Relaxed structures: Ba2In

Films of Ba2In with (100) faces were cut to different thicknesses. Each has the bulk's composition, and bare surfaces. The in-plane lattice was held at the bulk's, and all atoms relaxed.

Ba2In (Pnma), relaxed in r2SCAN (VASP):
{"group": "Pnma", "cell": {"a": 8.139, "b": 5.939, "c": 10.981}, "sites": [["Ba", "4c", 0.0205, 0.25, 0.8079], ["Ba", "4c", 0.177, 0.25, 0.4248], ["In", "4c", 0.2327, 0.25, 0.104]]}

Ba2In (Pnma), relaxed in PBEsol (GPAW):
{"group": "Pnma", "cell": {"a": 7.858, "b": 5.84, "c": 10.795}, "sites": [["Ba", "4c", 0.022, 0.25, 0.8037], ["Ba", "4c", 0.1837, 0.25, 0.4263], ["In", "4c", 0.2274, 0.25, 0.1047]]}

The (100) surface of Ba2In (Pnma), 7.8 Å film, relaxed in r2SCAN (VASP):
12
Lattice="5.9381 0 0 0 10.9799 0 0 0 20.4978" pbc="T T F"
Ba 1.485 7.601 6.509
Ba 1.485 0.888 7.175
In 4.454 9.626 8.016
In 1.485 4.278 8.174
Ba 4.454 6.079 8.92
Ba 4.454 1.946 10.024
Ba 1.485 9.034 10.474
Ba 1.485 4.9 11.578
In 4.454 6.702 12.324
In 1.485 1.354 12.482
Ba 4.454 10.092 13.322
Ba 4.454 3.379 13.989

The (100) surface of Ba2In (Pnma), 7.8 Å film, relaxed in PBEsol (GPAW):
12
Lattice="5.8395 0 0 0 10.7949 0 0 0 20.4978" pbc="T T F"
Ba 1.46 7.565 6.642
Ba 1.46 0.799 7.822
In 1.46 4.275 8.229
In 4.38 9.469 8.393
Ba 4.38 5.994 8.896
Ba 4.38 2.175 9.983
Ba 1.46 8.62 10.514
Ba 1.46 4.8 11.602
In 1.46 1.326 12.105
In 4.38 6.519 12.269
Ba 4.38 9.996 12.676
Ba 4.38 3.23 13.856

The (100) surface of Ba2In (Pnma), 11.7 Å film, relaxed in r2SCAN (VASP):
18
Lattice="5.9381 0 0 0 10.9799 0 0 0 24.4115" pbc="T T F"
Ba 1.485 6.991 6.912
Ba 1.485 0.459 7.446
In 4.454 9.415 8.254
In 1.485 4.198 9.036
Ba 4.454 2.336 9.149
Ba 4.454 6.223 9.803
Ba 1.485 8.955 10.573
In 1.485 1.897 11.156
Ba 4.454 10.76 11.879
Ba 1.485 5.27 12.532
In 4.454 7.387 13.255
Ba 4.454 3.466 13.838
Ba 1.485 0.733 14.608
Ba 1.485 7.826 15.263
In 4.454 9.688 15.375
In 1.485 3.925 16.157
Ba 4.454 5.949 16.966
Ba 4.454 1.501 17.499

The (100) surface of Ba2In (Pnma), 11.7 Å film, relaxed in PBEsol (GPAW):
18
Lattice="5.8395 0 0 0 10.7949 0 0 0 24.4115" pbc="T T F"
Ba 1.46 6.936 7.043
Ba 1.46 0.504 7.552
In 4.38 9.276 8.387
In 1.46 4.087 9.028
Ba 4.38 2.293 9.278
Ba 4.38 6.09 9.859
Ba 1.46 8.807 10.64
In 1.46 1.824 11.172
Ba 4.38 10.554 11.931
Ba 1.46 5.156 12.48
In 4.38 7.222 13.239
Ba 4.38 3.41 13.771
Ba 1.46 0.692 14.553
Ba 1.46 7.691 15.133
In 4.38 9.484 15.383
In 1.46 3.878 16.024
Ba 4.38 5.901 16.859
Ba 4.38 1.539 17.368

The (100) surface of Ba2In (Pnma), 15.7 Å film, relaxed in r2SCAN (VASP):
24
Lattice="5.9381 0 0 0 10.9799 0 0 0 28.3251" pbc="T T F"
Ba 1.485 7.455 6.332
Ba 1.485 0.892 7.04
In 4.454 9.594 7.811
In 1.485 4.265 8.217
Ba 4.454 6.161 8.998
Ba 4.454 2.057 9.695
Ba 1.485 9.005 10.112
Ba 1.485 4.713 11.728
In 1.485 1.176 11.988
In 4.454 6.637 12.51
Ba 4.454 10.179 12.747
Ba 4.454 3.249 13.946
Ba 1.485 7.731 14.379
Ba 1.485 0.801 15.578
In 1.485 4.343 15.815
In 4.454 9.804 16.337
Ba 4.454 6.267 16.597
Ba 4.454 1.975 18.214
Ba 1.485 8.923 18.63
Ba 1.485 4.819 19.327
In 4.454 6.715 20.108
In 1.485 1.386 20.514
Ba 4.454 10.088 21.285
Ba 4.454 3.525 21.994

The (100) surface of Ba2In (Pnma), 15.7 Å film, relaxed in PBEsol (GPAW):
24
Lattice="5.8395 0 0 0 10.7949 0 0 0 28.3251" pbc="T T F"
Ba 1.46 7.391 6.55
Ba 1.46 0.825 7.534
In 4.38 9.43 8.119
In 1.46 4.227 8.396
Ba 4.38 6.037 9.129
Ba 4.38 2.078 9.873
Ba 1.46 8.716 10.298
Ba 1.46 4.618 11.848
In 1.46 1.13 11.963
In 4.38 6.524 12.599
Ba 4.38 10.016 12.741
Ba 4.38 3.166 13.942
Ba 1.46 7.629 14.383
Ba 1.46 0.779 15.584
In 1.46 4.271 15.726
In 4.38 9.665 16.362
Ba 4.38 6.177 16.477
Ba 4.38 2.079 18.028
Ba 1.46 8.717 18.452
Ba 1.46 4.758 19.196
In 4.38 6.568 19.929
In 1.46 1.365 20.206
Ba 4.38 9.97 20.791
Ba 4.38 3.404 21.775
